Relaxed structures: Si2C

One point defect at a time was put into Si2C: C vacancy (next to 1 C); C interstitial. The perfect cell has 24 atoms. Its lattice was held, and the atoms relaxed.

Si2C (P2/m), relaxed in r2SCAN (VASP):
{"group": "P2/m", "cell": {"a": 4.609, "b": 3.118, "c": 10.719, "beta": 90.97}, "sites": [["C", "2m", 0.0808, 0, 0.4321], ["C", "2n", 0.4204, 0.5, 0.7182], ["Si", "2m", 0.0616, 0, 0.1045], ["Si", "2m", 0.1856, 0, 0.7073], ["Si", "2n", 0.3247, 0.5, 0.4181], ["Si", "2n", 0.4324, 0.5, 0.1114]]}

Si2C (P2/m), relaxed in PBEsol (GPAW):
{"group": "P2/m", "cell": {"a": 4.567, "b": 3.086, "c": 10.839, "beta": 91.04}, "sites": [["C", "2m", 0.0779, 0, 0.4342], ["C", "2n", 0.4253, 0.5, 0.717], ["Si", "2m", 0.0506, 0, 0.1053], ["Si", "2m", 0.1859, 0, 0.7049], ["Si", "2n", 0.3234, 0.5, 0.4189], ["Si", "2n", 0.4479, 0.5, 0.112]]}

A neutral C vacancy (next to 1 C) in Si2C (P2/m), 24-atom cell, relaxed in r2SCAN (VASP):
23
Lattice="-4.6087 3.118 -0.0418 4.6087 3.118 0.0418 -0.0838 -3.118 -10.7191" pbc="T T T"
Si -0.298 0 -9.602
Si -0.439 3.118 -9.617
Si -2.089 1.469 -9.516
Si 2.519 1.649 -9.474
C -2.809 1.512 -7.717
C 1.8 1.606 -7.676
Si 0.785 0 -7.556
Si 0.674 3.118 -7.544
Si -1.605 1.547 -6.262
Si 3.003 1.571 -6.22
C -0.631 3.118 -6.239
C -0.449 0 -6.075
C 0.29 0 -4.635
Si -3.155 1.563 -4.413
Si 1.453 1.555 -4.371
Si -0.589 3.118 -3.23
Si -0.899 0 -3.146
C 2.749 1.488 -3
C -1.859 1.63 -3.042
Si 2.07 1.411 -1.18
Si -2.539 1.707 -1.221
Si 0.235 0 -1.129
Si 0.457 3.118 -1.112

A neutral C vacancy (next to 1 C) in Si2C (P2/m), 24-atom cell, relaxed in PBEsol (GPAW):
23
Lattice="-4.5673 3.0859 -0.045 4.5673 3.0859 0.045 -0.0895 -3.0859 -10.8389" pbc="T T T"
Si -0.202 0 -9.74
Si -0.419 3.086 -9.673
Si -2.166 1.392 -9.604
Si 2.401 1.694 -9.559
C -2.775 1.491 -7.763
C 1.792 1.595 -7.718
Si 0.766 0 -7.62
Si 0.632 3.086 -7.524
Si -1.617 1.513 -6.285
Si 2.95 1.573 -6.24
C -0.44 0 -6.116
C -0.624 3.086 -6.105
C 0.285 0 -4.719
Si -3.163 1.511 -4.465
Si 1.404 1.575 -4.42
Si -0.542 3.086 -3.506
Si -0.888 0 -3.214
C 2.724 1.456 -3.089
C -1.843 1.63 -3.134
Si -2.397 1.736 -1.283
Si 2.17 1.35 -1.238
Si 0.382 3.086 -1.217
Si 0.178 0 -1.133

A neutral C interstitial in Si2C (P2/m), 24-atom cell, relaxed in r2SCAN (VASP):
25
Lattice="-4.6087 3.118 -0.0418 4.6087 3.118 0.0418 -0.0838 -3.118 -10.7191" pbc="T T T"
C -1.801 -0.574 -10.179
Si -0.048 0.091 -9.739
Si -2.386 1.228 -9.657
Si -0.453 2.653 -9.561
Si 2.346 1.024 -9.261
C -2.783 1.37 -7.72
Si 0.68 -0.188 -7.499
C 1.802 1.349 -7.518
Si 0.761 2.935 -7.54
Si -1.574 1.46 -6.234
Si 3.026 1.431 -6.118
C -0.436 3.029 -6.072
C -0.482 -0.113 -5.998
C 0.31 -0.004 -4.56
C 0.366 3.135 -4.64
Si -3.123 1.604 -4.467
Si 1.435 1.558 -4.441
Si -0.8 3.268 -3.164
Si -0.909 0.055 -3.095
C 2.616 1.633 -3.004
C -1.851 1.715 -2.999
Si 1.836 1.652 -1.251
Si -2.383 2.001 -1.175
Si 0.527 3.546 -1.223
Si 0.184 -0.001 -1.05

A neutral C interstitial in Si2C (P2/m), 24-atom cell, relaxed in PBEsol (GPAW):
25
Lattice="-4.5673 3.0859 -0.045 4.5673 3.0859 0.045 -0.0895 -3.0859 -10.8389" pbc="T T T"
C -1.821 -0.575 -10.289
Si -0.03 0.004 -9.834
Si -2.443 1.214 -9.75
Si -0.425 2.588 -9.655
Si 2.324 0.983 -9.352
C -2.735 1.358 -7.795
Si 0.673 -0.197 -7.561
C 1.803 1.329 -7.601
Si 0.757 2.902 -7.61
Si -1.554 1.449 -6.3
Si 3.001 1.413 -6.182
C -0.414 2.997 -6.121
C -0.469 -0.111 -6.046
C 0.352 3.113 -4.716
C 0.291 0.005 -4.637
Si -3.099 1.596 -4.522
Si 1.414 1.55 -4.505
Si -0.899 0.067 -3.153
Si -0.796 3.25 -3.223
C 2.572 1.632 -3.057
C -1.856 1.709 -3.043
Si 1.899 1.649 -1.269
Si -2.34 2.011 -1.199
Si 0.471 3.537 -1.238
Si 0.128 0.015 -1.053
